Cubic CsKSnCl6 from first principles

The starting structure is that of Cs2TeCl6 (Fm-3m), with Te replaced by Sn and half of the Cs replaced by K in one ordered arrangement.

How was it computed?
Structure relaxed by PBE in the program GPAW. Also run on that structure: the hybrid PBE0@PBE (GPAW). Relaxed separately: the machine-learned potential MACE-MPA-0.

Computing times, on virtual CPUs of a shared server
Method | k-points | One run
PBE (GPAW) | 5×5×5 | 2.2 min on 2 CPUs
PBE0@PBE (GPAW) | 3×3×3 | 87 s on 4 CPUs
MACE-MPA-0 | n/a | under 1 s on 1 CPU
One run is the wall time to compute the 9-atom cell from scratch, at fixed geometry with those k-points, plus any analysis of its bands, orbitals and charges, which differs between methods.

Where are the atoms?
The crystal is cubic (F-43m). Its primitive cell in POSCAR format:
CsKSnCl6
1.0
0 5.2364 5.2364
5.2364 0 5.2364
5.2364 5.2364 0
Cl K Sn Cs
6 1 1 1
Direct
0.2359 0.7641 0.2359
0.7641 0.7641 0.2359
0.2359 0.2359 0.7641
0.7641 0.2359 0.7641
0.2359 0.7641 0.7641
0.7641 0.2359 0.2359
0.75 0.75 0.75
0 0 0
0.25 0.25 0.25

Sn has 6 Cl at 2.47 Å.

What does the calculation predict?
Band gap (eV): PBE gives 2.57, PBE0@PBE gives 4.63
Formation energy (eV/atom): PBE gives −1.540, MACE-MPA-0 gives −1.620
Volume per atom (Å³): PBE gives 31.91, MACE-MPA-0 gives 32.25
Bulk modulus (GPa): PBE gives 10, MACE-MPA-0 gives 7
Harmonic-mean electron mass (m_e): PBE gives 0.591
Shear modulus (GPa): PBE gives 4, MACE-MPA-0 gives 5
Debye temperature from elasticity (K): PBE gives 125, MACE-MPA-0 gives 133
Highest TO phonon at Γ (cm⁻¹): PBE gives 286, MACE-MPA-0 gives 289

In PBE the gap is direct; the valence edge is mainly Cl p; the conduction edge is mainly Sn s and Cl p.

What is known of its stability?
At 0 K, PBE finds a vibration that is very soft or unstable.